Monoclinic Sr2MnP2O9 from first principles

The starting structure is that of Ba2CuP2O9 (P21/m), with Cu replaced by Mn, and Ba replaced by Sr.

Method
VASP relaxed the atoms and the lattice in PBE+U, with PBE PAW potentials (O, P, Mn_pv, Sr_sv), a 520 eV cutoff, Gaussian smearing of 0.05 eV, U = 3.9 eV on Mn d and 3×4×3 k-points along the computed cell's own vectors. r2SCAN was run once at that geometry, with no U, from the same starting spins. The spins are collinear and spin–orbit coupling is left out, so no moment has an orbital part. An atom's moment is the part within a sphere round it, so the atoms' moments needn't add up to the cell's. In a test, such moments on V to Ni lay typically 0.2 to 0.4 μB from measured ordered moments. In a test, a search of spin orders like the one below ended with antiparallel spins for three in four known antiferromagnets, and with parallel ones for seven in eight ferromagnets.

Computing times, on virtual CPUs of a shared server
Method | k-points | Work | Runs | Total CPU time
PBE+U (VASP) | 3×4×3 | 1 cell of 28 atoms, relaxed | 4 | 2.3 h
r2SCAN (VASP) | 3×4×3 | 1 cell of 28 atoms, fixed geometry | 1 | 62 min
A total includes any relaxation, mostly from another method's geometry, and further runs for band edges, spin states, other properties or references, whose cells and meshes can differ.

The PBE+U formation energy is against the pure elements, each relaxed by the same method but with no U on Mn. It includes the fitted corrections of Wang et al. (2021) that the Materials Project uses: −0.687 eV for each O and −1.668 eV for each Mn. In a test on known compounds, such values lay typically 0.05 eV per atom from measured enthalpies, and over 0.18 in one case of ten. It doesn't show whether the crystal is stable against other compounds.

Structure
The crystal is monoclinic, P21/m (No. 11), with a = 8.117 Å, b = 5.660 Å, c = 8.905 Å, β = 115.9°. These and the sites are of the conventional cell, and the computed one has 28 atoms.

Element | Site | Position | Spin moment in PBE+U (μB) | Spin moment in r2SCAN (μB)
O | 4f | 0.4540, 0.0196, 0.7009 | −0.03 | −0.01
O | 2e | 0.3094, 3/4, 0.0548 | 0.00 | 0.01
O | 2e | 0.3526, 1/4, 0.8877 | −0.03 | −0.02
O | 4f | 0.0326, 0.5281, 0.1914 | −0.01 | 0.00
O | 2e | 0.3153, 3/4, 0.4037 | −0.04 | 0.00
O | 2e | 0.0180, 3/4, 0.4343 | 0.00 | 0.00
O | 2e | 0.3427, 1/4, 0.4048 | 0.04 | 0.14
P | 2e | 0.5095, 3/4, 0.1859 | 0.00 | 0.00
P | 2e | 0.0880, 3/4, 0.3024 | 0.00 | 0.00
Mn | 2d | 1/2, 0, 1/2 | 3.06 | 2.82
Sr | 2e | 0.2137, 1/4, 0.0898 | 0.00 | 0.00
Sr | 2e | 0.8195, 1/4, 0.2629 | 0.00 | 0.00

Results
Net spin moment of the 28-atom cell: PBE+U gives 6.00 μB, r2SCAN gives 6.00 μB
Formation energy: PBE+U gives −2.914 eV/atom
Volume: PBE+U gives 13.15 Å³ per atom

In PBE+U the state given has parallel spins, and a gap at the computed k-points. Its spins started with sizes of 5 μB on Mn. The crystal was first relaxed from a start with parallel spins, and one other pattern of signs was then tried at that geometry. The first state is the one given. The other had antiparallel spins that cancel, and lay 17 meV per atom of Mn above it. An order that wasn't tried may lie lower. The relaxation kept the symmetry of the atoms and their starting spins. Any distortions of under 0.02 Å were then averaged out.